Relaxed structures from a DFT study of K on Hf's site in HfO2 (Pca21)

They can include metastable forms and reference structures, such as a clean host or a free molecule. Learned potentials proposed many of the starting structures, and made any amorphous part.

A periodic cell (Hf63KO128, charge -2, atomic moments summing to 0.9 μB), relaxed in r2SCAN:
192
Lattice="0 10.0601 10.1175 0 10.0601 -10.1175 -10.4923 10.0601 0" pbc="T T T"
O -6.465 15.272 -8.856
O -3.881 14.937 -8.811
O -1.407 10.121 -8.736
O -9.029 19.834 -8.741
O -1.918 12.91 -8.307
O -7.133 17.91 -8.296
Hf -0.175 8.917 -7.608
Hf -2.797 11.19 -7.603
Hf -5.426 13.918 -7.582
Hf -8.049 16.267 -7.588
O -1.404 10.28 -6.274
O -4.049 14.907 -6.308
O -6.663 15.272 -6.326
O -9.289 19.91 -6.265
O -0.716 7.895 -5.774
O -3.325 12.23 -5.761
O -5.941 12.905 -5.803
O -8.566 17.26 -5.768
O -3.339 17.274 -5.769
O -5.958 17.951 -5.761
O -0.709 12.971 -5.671
O -8.501 22.231 -5.587
Hf -2.441 8.892 -5.053
Hf -5.064 11.235 -5.052
Hf -7.676 13.901 -5.064
Hf -10.316 16.288 -5.083
Hf -2.467 13.913 -5.026
Hf -5.081 16.273 -5.046
Hf -7.711 18.959 -5.048
Hf -10.314 21.312 -5.05
O -1.208 5.24 -3.808
O -3.826 9.873 -3.797
O -6.442 10.228 -3.806
O -1.204 10.249 -3.773
O -9.058 14.916 -3.825
O -3.838 14.914 -3.781
O -6.455 15.29 -3.795
O -1.209 15.276 -3.773
O -9.088 19.926 -3.765
O -3.84 19.922 -3.8
O -6.461 20.324 -3.788
O -9.078 24.969 -3.772
O -7.11 12.899 -3.319
O -9.793 17.268 -3.263
O -1.907 17.913 -3.296
O -1.925 7.892 -3.238
O -4.529 12.228 -3.242
O -1.939 12.928 -3.204
O -4.551 17.269 -3.237
O -7.178 17.968 -3.234
O -9.814 22.283 -3.188
O -7.172 23.004 -3.193
Hf -0.117 3.894 -2.644
Hf -2.83 6.228 -2.537
Hf -5.423 8.903 -2.521
Hf -0.168 8.887 -2.52
Hf -8.044 11.225 -2.515
Hf -2.788 11.226 -2.517
Hf -5.415 13.914 -2.526
Hf -0.181 13.922 -2.509
Hf -8.042 16.275 -2.526
Hf -2.794 16.272 -2.518
Hf -5.434 18.951 -2.519
Hf -8.058 21.302 -2.526
O -1.582 20.13 -1.384
O -4.017 9.858 -1.265
O -1.41 10.241 -1.257
O -6.592 10.302 -1.266
O -4.03 14.899 -1.261
O -9.292 14.984 -1.321
O -6.654 15.291 -1.273
O -1.423 15.277 -1.254
O -9.298 19.935 -1.258
O -4.12 19.966 -1.268
O -6.698 20.307 -1.262
O -9.294 24.951 -1.251
O -1.437 5.278 -1.234
O -8.432 12.386 -0.917
O -0.756 3.348 -0.757
O -3.339 7.203 -0.72
O -5.965 7.9 -0.736
O -0.713 7.875 -0.712
O -3.304 12.211 -0.702
O -0.706 12.919 -0.7
O -5.868 12.969 -0.69
O -8.588 17.28 -0.715
O -3.349 17.259 -0.727
O -5.964 17.946 -0.706
O -0.694 17.928 -0.7
O -8.571 22.287 -0.695
O -3.281 22.282 -0.706
O -5.94 22.985 -0.709
O -8.55 27.266 -0.65
Hf -5.111 6.239 0.016
Hf -7.738 8.933 -0.001
Hf -2.454 8.891 0.005
Hf -5.072 11.239 0.003
K -10.443 11.371 0.001
Hf -7.685 13.919 -0.007
Hf -2.454 13.912 0.008
Hf -10.33 16.243 0.018
Hf -5.074 16.259 0.004
Hf -7.713 18.946 0.003
Hf -2.469 18.941 0.029
Hf -10.326 21.295 0.003
Hf -5.1 21.287 0.008
Hf -7.702 23.981 0.004
Hf -10.324 26.323 0.033
Hf -2.566 3.882 0.075
O -1.267 5.261 1.291
O -3.831 9.875 1.26
O -6.448 10.239 1.256
O -1.212 10.246 1.256
O -9.103 14.886 1.256
O -3.842 14.889 1.267
O -1.208 15.232 1.267
O -6.457 15.3 1.281
O -9.093 19.925 1.255
O -3.925 19.903 1.255
O -6.487 20.317 1.264
O -9.076 24.936 1.274
O -4.535 7.225 1.806
O -1.929 7.905 1.821
O -4.544 12.227 1.835
O -7.16 12.902 1.792
O -1.925 12.903 1.823
O -4.553 17.25 1.823
O -9.791 17.254 1.817
O -1.897 17.838 1.796
O -7.182 17.949 1.822
O -9.796 22.28 1.815
O -4.525 22.311 1.788
O -7.162 22.973 1.808
O -9.802 27.289 1.85
O -9.75 12.261 2.243
Hf -5.438 8.891 2.532
Hf -0.176 8.883 2.522
Hf -2.805 11.226 2.533
Hf -5.442 13.906 2.532
Hf -0.172 13.907 2.539
Hf -2.802 16.241 2.541
Hf -8.054 16.251 2.539
Hf -5.437 18.939 2.525
Hf -8.047 21.288 2.522
Hf -0.203 3.863 2.59
Hf -2.801 6.224 2.554
Hf -8.08 11.218 2.56
O -1.438 5.234 3.83
O -4.041 9.873 3.791
O -6.656 10.24 3.802
O -1.411 10.243 3.778
O -9.285 14.908 3.818
O -4.055 14.884 3.807
O -6.669 15.276 3.8
O -1.424 15.268 3.795
O -9.282 19.929 3.76
O -4.033 19.923 3.789
O -6.661 20.306 3.79
O -9.296 24.964 3.791
O -0.701 7.883 4.324
O -0.709 12.922 4.349
O -8.578 17.264 4.347
O -5.951 17.941 4.34
O -8.576 22.3 4.31
O -3.325 12.22 4.353
O -5.948 12.922 4.35
O -3.329 17.256 4.356
Hf -10.318 21.276 5.037
Hf -2.438 8.884 5.068
Hf -5.083 11.228 5.056
Hf -7.698 13.916 5.096
Hf -2.457 13.904 5.067
Hf -10.325 16.274 5.094
Hf -5.081 16.26 5.056
Hf -7.701 18.949 5.064
O -1.206 10.258 6.295
O -3.83 14.904 6.335
O -6.447 15.281 6.33
O -9.092 19.959 6.253
O -9.786 22.309 6.826
O -4.556 12.241 6.865
O -1.904 12.916 6.866
O -9.788 17.267 6.89
O -4.547 17.265 6.874
O -7.164 17.945 6.867
Hf -0.166 8.916 7.639
Hf -2.808 11.217 7.575
Hf -5.425 13.92 7.6
Hf -8.055 16.283 7.624
O -9.101 19.766 8.733
O -4.062 14.916 8.876
O -6.665 15.279 8.856

A periodic cell (Hf31KO64, charge +3), relaxed in HSE06:
96
Lattice="10.4923 0 0 5.2462 -10.0601 0 5.2462 0 -10.1175" pbc="T T T"
Hf 10.731 -3.933 -10.087
Hf 15.874 -3.85 -10.113
Hf 13.269 -1.187 -10.08
Hf 8.14 -1.322 -10.004
Hf 18.157 -6.417 -9.772
O 6.732 -0.188 -8.99
O 14.667 -9.975 -8.853
O 9.135 -4.853 -8.863
O 19.645 -9.992 -8.782
O 11.853 -5.364 -8.837
O 17.013 -5.134 -8.768
O 14.494 -4.886 -8.841
O 11.884 -0.2 -8.788
O 16.721 -7.677 -8.572
O 13.975 -7.343 -8.434
O 6.009 -2.793 -8.375
O 8.841 -7.341 -8.33
O 11.204 -2.948 -8.288
O 13.862 -2.269 -8.317
O 8.651 -2.166 -8.221
Hf 13.126 -9.085 -7.747
Hf 5.106 -1.13 -7.675
Hf 18.253 -8.964 -7.573
Hf 15.548 -6.202 -7.566
Hf 12.96 -3.882 -7.588
Hf 7.665 -3.823 -7.575
Hf 10.256 -6.045 -7.487
Hf 10.432 -1.231 -7.507
O 11.521 -7.793 -7.321
O 14.391 -9.879 -6.364
O 6.533 -0.194 -6.393
O 9.132 -9.853 -6.294
O 6.462 -5.206 -6.322
O 11.729 -5.201 -6.266
O 9.104 -4.788 -6.325
O 14.348 -4.847 -6.331
O 11.768 -0.186 -6.205
O 12.311 -7.81 -6.108
O 17.606 -7.84 -5.874
O 14.975 -7.233 -5.835
O 7.161 -2.863 -5.794
O 12.426 -2.848 -5.795
O 4.571 -2.143 -5.815
O 9.755 -7.147 -5.719
O 9.815 -2.15 -5.724
Hf 10.607 -8.927 -5.094
Hf 8.043 -6.19 -5.092
Hf 5.437 -3.808 -5.074
Hf 8.018 -1.163 -5.121
Hf 13.375 -1.224 -5.062
Hf 15.908 -8.84 -5.034
Hf 13.31 -6.122 -5.037
Hf 10.674 -3.825 -5.021
O 14.488 -9.896 -3.865
O 6.615 -0.213 -3.853
O 9.281 -9.862 -3.764
O 6.669 -5.204 -3.832
O 11.945 -5.206 -3.757
O 14.523 -4.865 -3.844
O 9.292 -4.811 -3.805
O 11.823 -0.341 -3.737
O 11.283 -7.839 -3.416
O 13.941 -7.308 -3.405
O 6.081 -7.906 -3.281
O 8.636 -7.103 -3.328
O 3.341 -2.222 -3.299
O 8.49 -2.239 -3.341
O 5.941 -2.908 -3.24
O 11.171 -2.929 -3.188
Hf 5.186 -6.194 -2.752
Hf 12.934 -8.938 -2.621
Hf 10.386 -6.173 -2.588
Hf 7.703 -3.909 -2.514
Hf 12.89 -3.816 -2.494
Hf 10.076 -1.287 -2.549
Hf 5.063 -1.231 -2.527
Hf 7.956 -8.65 -2.332
O 1.41 -0.261 -2.29
O 8.91 -0.004 -1.403
O 6.493 -5.305 -1.303
O 9.139 -4.875 -1.273
O 3.996 -4.839 -1.277
O 6.389 -0.252 -1.265
O 9.058 -9.991 -1.186
O 11.737 -5.255 -1.194
O 4.046 -6.246 -0.979
O 9.779 -7.359 -0.947
O 12.478 -7.999 -0.808
O 4.527 -2.333 -0.765
O 7.259 -7.852 -0.704
O 7.178 -2.941 -0.687
O 1.885 -2.847 -0.733
O 9.769 -2.182 -0.728
K 5.085 -8.518 -0.098
Hf 10.684 -8.957 -0.046
Hf 8.093 -6.209 -0.014

A periodic cell (Hf31KO64, charge +1), relaxed in HSE06:
96
Lattice="10.4923 0 0 5.2462 -10.0601 0 5.2462 0 -10.1175" pbc="T T T"
Hf 10.715 -3.849 -10.07
Hf 15.913 -3.815 -10.1
Hf 13.252 -1.194 -10.109
Hf 13.39 -6.095 -9.951
Hf 18.126 -6.412 -9.764
O 12.239 -7.823 -9.561
O 14.517 -9.832 -8.898
O 11.805 -0.172 -8.891
O 19.597 -9.962 -8.834
O 11.893 -5.174 -8.788
O 9.195 -4.82 -8.835
O 14.52 -4.82 -8.816
O 6.668 -0.278 -8.809
O 17.053 -5.113 -8.729
O 16.677 -7.673 -8.555
O 11.41 -7.724 -8.383
O 8.739 -7.287 -8.294
O 11.209 -2.852 -8.302
O 5.956 -2.836 -8.301
O 13.825 -2.219 -8.3
O 8.589 -2.131 -8.306
O 13.985 -7.146 -8.083
Hf 12.986 -8.931 -7.663
Hf 5.101 -1.103 -7.68
Hf 18.231 -8.983 -7.618
Hf 10.299 -6.058 -7.559
Hf 7.708 -3.765 -7.557
Hf 10.311 -1.167 -7.626
Hf 15.609 -6.163 -7.471
Hf 12.963 -3.828 -7.521
O 14.394 -9.84 -6.364
O 6.497 -0.162 -6.356
O 11.753 -0.206 -6.392
O 9.138 -9.849 -6.332
O 6.525 -5.195 -6.26
O 11.708 -5.209 -6.269
O 9.108 -4.816 -6.302
O 14.36 -4.833 -6.298
O 7.166 -7.907 -5.813
O 12.434 -7.914 -5.775
O 9.818 -7.199 -5.823
O 7.171 -2.837 -5.761
O 4.568 -2.165 -5.805
O 9.812 -2.17 -5.813
O 12.409 -2.886 -5.734
O 15.135 -7.143 -5.641
Hf 10.693 -8.898 -5.091
Hf 15.921 -8.93 -5.085
Hf 8.075 -6.245 -5.067
Hf 5.43 -3.822 -5.062
Hf 8.078 -1.169 -5.082
Hf 13.335 -1.212 -5.124
Hf 13.284 -6.237 -5.046
Hf 10.647 -3.845 -5.014
O 11.905 -0.232 -3.921
O 9.289 -9.939 -3.835
O 14.553 -9.905 -3.848
O 6.692 -5.234 -3.801
O 9.296 -4.918 -3.781
O 14.512 -4.837 -3.807
O 6.646 -0.25 -3.837
O 11.903 -5.261 -3.745
O 11.171 -7.926 -3.255
O 8.565 -7.268 -3.259
O 13.886 -7.27 -3.284
O 8.612 -2.262 -3.33
O 3.312 -2.209 -3.276
O 5.96 -2.929 -3.217
O 11.19 -2.905 -3.199
O 5.996 -7.969 -3.122
Hf 7.756 -9.079 -2.691
Hf 5.174 -6.186 -2.736
Hf 12.919 -8.949 -2.624
Hf 10.307 -6.242 -2.505
Hf 7.746 -3.892 -2.52
Hf 12.887 -3.858 -2.527
Hf 5.072 -1.256 -2.534
Hf 10.316 -1.164 -2.48
O 8.859 -0.061 -1.456
O 1.348 -0.228 -1.408
O 9.074 -9.863 -1.295
O 4.014 -4.81 -1.256
O 6.374 -0.252 -1.291
O 6.537 -5.413 -1.234
O 11.716 -5.291 -1.18
O 9.147 -4.822 -1.246
O 4.056 -6.208 -0.925
O 12.44 -7.999 -0.793
O 9.624 -7.273 -0.72
O 1.926 -2.905 -0.716
O 7.172 -2.943 -0.723
O 4.509 -2.23 -0.74
O 9.8 -2.162 -0.693
K 4.956 -8.526 -0.305
Hf 10.643 -8.958 -0.077
Hf 2.701 -1.125 -0.025

A periodic cell (Hf31KO64, charge -1), relaxed in HSE06:
96
Lattice="10.4923 0 0 5.2462 -10.0601 0 5.2462 0 -10.1175" pbc="T T T"
Hf 13.313 -6.225 -10.111
Hf 15.875 -3.836 -10.08
Hf 13.278 -1.166 -10.108
Hf 7.969 -1.131 -10.115
Hf 10.691 -3.863 -10.049
Hf 18.143 -6.415 -9.757
O 14.52 -9.859 -8.87
O 11.81 -0.201 -8.86
O 19.599 -9.978 -8.776
O 11.89 -5.246 -8.835
O 9.172 -4.849 -8.83
O 14.503 -4.843 -8.816
O 6.68 -0.243 -8.781
O 17.025 -5.134 -8.738
O 16.652 -7.707 -8.506
O 8.678 -7.285 -8.25
O 13.898 -7.246 -8.313
O 11.191 -2.896 -8.261
O 5.952 -2.833 -8.29
O 8.587 -2.162 -8.283
O 13.826 -2.243 -8.306
O 11.292 -7.816 -7.942
Hf 18.213 -8.992 -7.587
Hf 12.905 -8.913 -7.58
Hf 12.957 -3.869 -7.557
Hf 7.709 -3.814 -7.556
Hf 10.295 -1.177 -7.601
Hf 5.087 -1.119 -7.631
Hf 10.337 -6.17 -7.525
Hf 15.529 -6.187 -7.544
O 11.736 -0.215 -6.358
O 9.112 -9.851 -6.28
O 14.372 -9.883 -6.34
O 6.467 -5.216 -6.292
O 11.724 -5.23 -6.264
O 14.333 -4.858 -6.301
O 9.091 -4.822 -6.284
O 6.469 -0.208 -6.29
O 7.164 -7.897 -5.817
O 15.06 -7.201 -5.768
O 7.176 -2.858 -5.754
O 4.546 -2.168 -5.786
O 9.806 -2.176 -5.774
O 9.824 -7.163 -5.694
O 12.42 -2.879 -5.735
O 12.496 -7.98 -5.599
Hf 15.928 -8.925 -5.083
Hf 8.071 -6.235 -5.051
Hf 5.428 -3.824 -5.072
Hf 8.059 -1.169 -5.055
Hf 10.675 -8.894 -5.04
Hf 13.291 -6.239 -5.01
Hf 10.657 -3.855 -5.027
Hf 13.307 -1.186 -5.043
O 11.889 -0.188 -3.855
O 9.294 -9.917 -3.777
O 14.54 -9.878 -3.832
O 6.697 -5.207 -3.806
O 9.293 -4.851 -3.766
O 14.541 -4.841 -3.799
O 6.651 -0.24 -3.789
O 11.911 -5.243 -3.739
O 5.969 -7.902 -3.278
O 8.61 -7.226 -3.277
O 8.596 -2.205 -3.283
O 11.198 -7.923 -3.196
O 13.898 -7.229 -3.242
O 5.955 -2.892 -3.241
O 11.197 -2.892 -3.198
O 3.318 -2.211 -3.249
Hf 5.193 -6.164 -2.704
Hf 12.956 -8.933 -2.59
Hf 7.703 -8.922 -2.499
Hf 10.328 -6.223 -2.513
Hf 7.726 -3.849 -2.506
Hf 12.873 -3.84 -2.487
Hf 5.071 -1.215 -2.515
Hf 10.331 -1.136 -2.481
O 14.193 -10.045 -1.398
O 1.362 -0.342 -1.369
O 9.121 -9.879 -1.256
O 6.459 -5.223 -1.277
O 6.416 -0.244 -1.267
O 11.721 -5.251 -1.194
O 3.969 -4.862 -1.224
O 9.095 -4.85 -1.248
O 7.316 -7.784 -0.872
O 4.107 -6.26 -0.874
O 12.512 -8.03 -0.733
O 9.891 -7.178 -0.693
O 1.927 -2.926 -0.668
O 7.156 -2.886 -0.695
O 4.497 -2.248 -0.735
O 9.784 -2.186 -0.707
K 5.17 -8.542 -0.063
Hf 10.645 -8.949 -0.046

A periodic cell (Hf31KO64, charge -3), relaxed in HSE06:
96
Lattice="10.4923 0 0 5.2462 -10.0601 0 5.2462 0 -10.1175" pbc="T T T"
Hf 15.893 -8.88 -10.114
K 10.599 -8.834 -10.076
Hf 15.912 -3.864 -10.087
Hf 13.272 -1.178 -10.088
O 14.501 -9.872 -8.853
O 11.873 -5.255 -8.854
O 9.248 -4.835 -8.857
O 11.818 -0.227 -8.867
O 17.122 -5.237 -8.829
O 14.518 -4.863 -8.844
O 19.582 -10.016 -8.724
O 6.717 -0.327 -8.711
O 16.444 -7.915 -8.279
O 8.589 -7.214 -8.312
O 13.824 -7.231 -8.32
O 5.93 -2.899 -8.261
O 11.196 -2.889 -8.284
O 13.836 -2.282 -8.306
O 8.599 -2.212 -8.284
O 11.242 -7.887 -7.879
Hf 12.916 -8.919 -7.552
Hf 18.198 -8.926 -7.613
Hf 10.303 -6.217 -7.551
Hf 15.562 -6.22 -7.595
Hf 7.686 -3.867 -7.586
Hf 12.935 -3.897 -7.58
Hf 5.074 -1.157 -7.589
Hf 10.301 -1.186 -7.608
O 11.731 -0.212 -6.355
O 14.353 -9.894 -6.322
O 9.103 -9.842 -6.268
O 6.452 -5.232 -6.314
O 11.708 -5.237 -6.294
O 9.074 -4.836 -6.309
O 14.335 -4.85 -6.325
O 6.46 -0.223 -6.248
O 7.185 -7.897 -5.783
O 15.045 -7.198 -5.787
O 7.175 -2.868 -5.764
O 4.542 -2.171 -5.762
O 9.802 -2.175 -5.77
O 9.806 -7.154 -5.694
O 12.424 -2.877 -5.749
O 12.497 -7.969 -5.601
Hf 15.927 -8.898 -5.079
Hf 5.423 -3.853 -5.059
Hf 10.678 -8.873 -5.043
Hf 8.042 -6.217 -5.035
Hf 13.296 -6.215 -5.037
Hf 10.664 -3.852 -5.036
Hf 8.051 -1.173 -5.036
Hf 13.298 -1.166 -5.047
O 11.888 -0.169 -3.857
O 9.295 -9.881 -3.778
O 14.543 -9.857 -3.811
O 6.683 -5.179 -3.802
O 11.902 -5.219 -3.779
O 9.287 -4.834 -3.783
O 14.521 -4.83 -3.808
O 6.669 -0.199 -3.754
O 5.955 -7.862 -3.301
O 8.605 -7.202 -3.27
O 13.813 -7.189 -3.258
O 8.584 -2.194 -3.277
O 11.179 -7.904 -3.194
O 11.18 -2.854 -3.231
O 5.939 -2.845 -3.246
O 3.317 -2.153 -3.231
Hf 7.68 -8.89 -2.51
Hf 12.952 -8.887 -2.51
Hf 5.068 -6.193 -2.524
Hf 10.322 -6.205 -2.52
Hf 7.697 -3.843 -2.522
Hf 12.93 -3.828 -2.513
Hf 5.079 -1.152 -2.5
Hf 10.328 -1.14 -2.479
O 14.179 -10.055 -1.37
O 1.395 -0.369 -1.386
O 9.122 -9.808 -1.253
O 6.456 -5.167 -1.277
O 11.726 -5.221 -1.264
O 9.086 -4.826 -1.268
O 3.846 -4.655 -1.279
O 6.417 -0.171 -1.248
O 7.315 -7.767 -0.888
O 4.431 -6.951 -0.842
O 12.436 -7.919 -0.681
O 9.871 -7.13 -0.676
O 7.145 -2.853 -0.723
O 9.801 -2.193 -0.691
O 4.55 -2.112 -0.678
O 1.924 -2.901 -0.647
Hf 8.04 -6.205 -0.01
Hf 13.307 -6.182 -0.019
Hf 5.389 -3.849 -0.005
Hf 2.76 -1.134 0.001

A periodic cell (Hf31KO64, charge -2, net moment 1 μB), relaxed in HSE06:
96
Lattice="10.4923 0 0 5.2462 -10.0601 0 5.2462 0 -10.1175" pbc="T T T"
Hf 15.892 -8.898 -10.116
K 10.55 -8.767 -10.115
Hf 18.423 -6.184 -10.05
Hf 10.652 -3.87 -10.103
Hf 15.885 -3.849 -10.079
Hf 13.273 -1.171 -10.099
O 14.504 -9.875 -8.867
O 11.879 -5.253 -8.857
O 11.818 -0.228 -8.872
O 17.102 -5.223 -8.805
O 14.522 -4.867 -8.83
O 9.221 -4.813 -8.839
O 19.583 -9.999 -8.743
O 6.695 -0.296 -8.748
O 16.457 -7.899 -8.299
O 8.579 -7.211 -8.301
O 13.83 -7.233 -8.312
O 5.938 -2.882 -8.27
O 11.196 -2.894 -8.293
O 13.839 -2.279 -8.322
O 8.591 -2.188 -8.28
O 11.24 -7.877 -7.892
Hf 12.907 -8.921 -7.565
Hf 18.195 -8.936 -7.611
Hf 10.304 -6.206 -7.552
Hf 15.55 -6.225 -7.568
Hf 12.942 -3.891 -7.575
Hf 7.694 -3.845 -7.573
Hf 10.303 -1.186 -7.61
Hf 5.073 -1.142 -7.609
O 11.735 -0.215 -6.359
O 14.361 -9.886 -6.334
O 9.104 -9.841 -6.275
O 6.454 -5.222 -6.313
O 11.708 -5.24 -6.287
O 14.325 -4.857 -6.311
O 9.08 -4.831 -6.3
O 6.464 -0.219 -6.268
O 7.176 -7.898 -5.782
O 15.05 -7.19 -5.751
O 7.176 -2.863 -5.76
O 12.42 -2.877 -5.754
O 4.538 -2.167 -5.783
O 9.806 -2.174 -5.772
O 9.808 -7.158 -5.7
O 12.501 -7.974 -5.59
Hf 15.928 -8.913 -5.087
Hf 5.422 -3.833 -5.078
Hf 13.298 -1.17 -5.053
Hf 10.674 -8.882 -5.048
Hf 8.055 -6.223 -5.049
Hf 13.288 -6.223 -5.017
Hf 10.663 -3.854 -5.037
Hf 8.055 -1.168 -5.048
O 11.884 -0.175 -3.858
O 9.292 -9.893 -3.779
O 14.532 -9.85 -3.822
O 6.676 -5.2 -3.811
O 11.906 -5.224 -3.762
O 9.283 -4.835 -3.779
O 14.536 -4.821 -3.801
O 6.658 -0.214 -3.77
O 5.947 -7.885 -3.275
O 8.599 -7.21 -3.275
O 5.947 -2.859 -3.258
O 8.594 -2.188 -3.283
O 11.185 -7.906 -3.194
O 13.848 -7.177 -3.195
O 11.196 -2.87 -3.218
O 3.318 -2.177 -3.244
Hf 5.143 -6.162 -2.627
Hf 7.691 -8.906 -2.506
Hf 12.948 -8.903 -2.542
Hf 10.312 -6.211 -2.52
Hf 7.707 -3.837 -2.522
Hf 12.916 -3.833 -2.502
Hf 5.077 -1.174 -2.508
Hf 10.327 -1.137 -2.49
O 14.185 -10.044 -1.384
O 1.385 -0.368 -1.381
O 9.122 -9.839 -1.252
O 6.464 -5.153 -1.306
O 9.081 -4.832 -1.258
O 6.415 -0.172 -1.259
O 11.696 -5.225 -1.241
O 3.842 -4.837 -1.243
O 7.314 -7.769 -0.885
O 12.5 -7.93 -0.677
O 9.881 -7.149 -0.679
O 4.537 -6.722 -0.711
O 7.146 -2.851 -0.723
O 4.523 -2.187 -0.72
O 9.804 -2.186 -0.704
O 1.943 -2.935 -0.649
Hf 8.049 -6.213 -0.002
Hf 2.749 -1.139 -0.001

A periodic cell (Hf31KO64, net moment 1 μB), relaxed in HSE06:
96
Lattice="10.4923 0 0 5.2462 -10.0601 0 5.2462 0 -10.1175" pbc="T T T"
Hf 10.693 -3.872 -10.067
Hf 15.864 -3.839 -10.088
Hf 13.293 -1.166 -10.11
Hf 18.129 -6.411 -9.76
O 14.554 -9.882 -8.868
O 11.825 -0.203 -8.861
O 19.61 -9.983 -8.77
O 11.838 -5.321 -8.826
O 14.479 -4.851 -8.817
O 9.141 -4.841 -8.827
O 6.69 -0.204 -8.794
O 17.005 -5.133 -8.74
O 16.672 -7.695 -8.511
O 8.746 -7.305 -8.292
O 13.871 -7.275 -8.34
O 11.181 -2.927 -8.265
O 5.948 -2.82 -8.299
O 13.821 -2.245 -8.3
O 8.581 -2.148 -8.27
Hf 13.013 -8.999 -7.598
Hf 18.217 -8.988 -7.593
O 11.245 -7.921 -7.627
Hf 12.947 -3.872 -7.566
Hf 7.678 -3.796 -7.563
Hf 10.324 -1.204 -7.596
Hf 5.09 -1.118 -7.622
Hf 15.514 -6.193 -7.547
Hf 10.269 -6.081 -7.484
O 11.741 -0.207 -6.358
O 14.38 -9.893 -6.331
O 9.113 -9.843 -6.28
O 6.445 -5.218 -6.292
O 11.707 -5.204 -6.254
O 14.322 -4.852 -6.304
O 9.077 -4.814 -6.29
O 6.502 -0.231 -6.287
O 7.153 -7.885 -5.832
O 12.432 -7.898 -5.789
O 15.023 -7.219 -5.792
O 4.55 -2.156 -5.785
O 9.81 -2.172 -5.77
O 9.787 -7.131 -5.666
O 7.179 -2.871 -5.748
O 12.423 -2.868 -5.746
Hf 10.652 -8.897 -5.078
Hf 15.937 -8.918 -5.075
Hf 5.428 -3.812 -5.068
Hf 8.046 -6.232 -5.028
Hf 13.291 -6.179 -5.016
Hf 10.661 -3.83 -5
Hf 8.058 -1.186 -5.039
Hf 13.305 -1.183 -5.04
O 11.893 -0.176 -3.85
O 9.298 -9.901 -3.783
O 14.54 -9.874 -3.833
O 6.685 -5.192 -3.797
O 9.288 -4.842 -3.767
O 14.538 -4.84 -3.805
O 6.654 -0.207 -3.805
O 11.919 -5.218 -3.737
O 5.974 -7.889 -3.286
O 11.228 -7.893 -3.271
O 8.6 -7.215 -3.256
O 13.889 -7.244 -3.306
O 3.321 -2.202 -3.25
O 8.595 -2.196 -3.269
O 5.962 -2.877 -3.243
O 11.201 -2.874 -3.192
Hf 5.187 -6.164 -2.709
Hf 12.962 -8.933 -2.587
Hf 7.705 -8.919 -2.487
Hf 10.334 -6.224 -2.528
Hf 7.728 -3.843 -2.5
Hf 12.875 -3.823 -2.475
Hf 5.072 -1.206 -2.523
Hf 10.335 -1.119 -2.472
O 14.213 -10.015 -1.382
O 1.368 -0.34 -1.363
O 9.129 -9.879 -1.253
O 6.459 -5.23 -1.279
O 9.101 -4.846 -1.251
O 6.427 -0.244 -1.275
O 11.721 -5.251 -1.195
O 3.966 -4.848 -1.23
O 7.303 -7.793 -0.855
O 4.072 -6.254 -0.905
O 12.498 -8.018 -0.75
O 9.889 -7.187 -0.713
O 1.92 -2.926 -0.658
O 7.156 -2.896 -0.678
O 4.495 -2.255 -0.742
O 9.781 -2.181 -0.709
Hf 10.659 -8.95 -0.053
K 5.181 -8.518 -0.009
Hf 8.069 -6.226 -0.012
Hf 2.73 -1.141 -0.009

A periodic cell (Hf31KO64, charge +2, net moment 1 μB), relaxed in HSE06:
96
Lattice="10.4923 0 0 5.2462 -10.0601 0 5.2462 0 -10.1175" pbc="T T T"
Hf 15.937 -9.088 -10.094
K 10.955 -8.357 -10.106
Hf 13.136 -1.394 -10.061
Hf 13.229 -5.949 -9.993
O 19.673 -9.89 -9.542
O 9.193 -4.875 -8.851
O 14.533 -9.912 -8.798
O 11.783 -5.239 -8.758
O 17.082 -5.243 -8.844
O 14.461 -4.753 -8.846
O 6.728 -0.228 -8.751
O 11.882 -0.205 -8.809
O 8.673 -7.283 -8.397
O 11.223 -2.817 -8.362
O 16.397 -7.87 -8.349
O 13.749 -7.168 -8.328
O 5.946 -2.889 -8.301
O 8.6 -2.214 -8.291
O 13.827 -2.082 -8.221
O 11.207 -7.974 -7.58
Hf 15.536 -6.192 -7.588
Hf 7.669 -3.856 -7.574
Hf 5.197 -1.166 -7.615
Hf 13.045 -8.974 -7.536
Hf 18.058 -8.799 -7.548
Hf 10.23 -6.136 -7.457
Hf 12.91 -3.787 -7.544
Hf 10.308 -1.216 -7.515
O 9.116 -9.843 -6.59
O 6.439 -5.207 -6.313
O 11.688 -5.147 -6.286
O 9.061 -4.825 -6.303
O 14.337 -4.776 -6.346
O 6.51 -0.238 -6.254
O 11.67 -0.135 -6.313
O 14.321 -9.867 -6.161
O 15.037 -7.189 -5.865
O 7.118 -7.879 -5.765
O 12.412 -7.834 -5.837
O 12.392 -2.814 -5.779
O 4.589 -2.118 -5.791
O 9.74 -7.13 -5.67
O 7.18 -2.862 -5.742
O 9.78 -2.161 -5.732
Hf 13.308 -1.127 -5.165
Hf 10.71 -8.854 -5.123
Hf 13.299 -6.102 -5.123
Hf 5.427 -3.821 -5.057
Hf 7.994 -6.198 -5.01
Hf 10.651 -3.811 -5.002
Hf 15.841 -8.861 -4.934
Hf 8.022 -1.195 -4.918
O 9.297 -9.858 -3.926
O 11.923 -0.191 -3.873
O 6.642 -5.205 -3.763
O 11.915 -5.192 -3.783
O 9.276 -4.832 -3.792
O 14.493 -4.828 -3.817
O 6.678 -0.115 -3.748
O 13.901 -7.336 -3.618
O 14.576 -9.897 -3.504
O 11.285 -7.847 -3.286
O 8.634 -7.218 -3.29
O 3.355 -2.143 -3.313
O 6.045 -7.884 -3.165
O 5.987 -2.87 -3.23
O 11.209 -2.844 -3.208
O 8.59 -2.215 -3.174
Hf 7.804 -8.995 -2.659
Hf 4.976 -6.228 -2.594
Hf 10.336 -6.189 -2.618
Hf 5.121 -1.163 -2.584
Hf 7.719 -3.886 -2.538
Hf 12.968 -3.795 -2.533
Hf 13.018 -8.695 -2.395
Hf 10.428 -1.188 -2.36
O 9.214 -9.92 -1.323
O 11.682 -5.244 -1.274
O 9.113 -4.914 -1.278
O 3.82 -4.814 -1.263
O 1.443 -0.226 -1.345
O 14.421 -7.323 -1.238
O 6.338 -5.49 -1.158
O 6.537 -0.306 -1.238
O 14.312 -9.93 -0.888
O 8.068 -7.78 -0.823
O 9.471 -7.418 -0.75
O 12.066 -7.814 -0.733
O 7.168 -3.154 -0.655
O 1.905 -2.866 -0.706
O 4.558 -2.189 -0.744
O 9.731 -2.239 -0.687
Hf 13.218 -6.206 -0.025
Hf 5.308 -3.905 -0.002
Hf 10.686 -3.876 -0.007
Hf 2.789 -1.155 -0.005
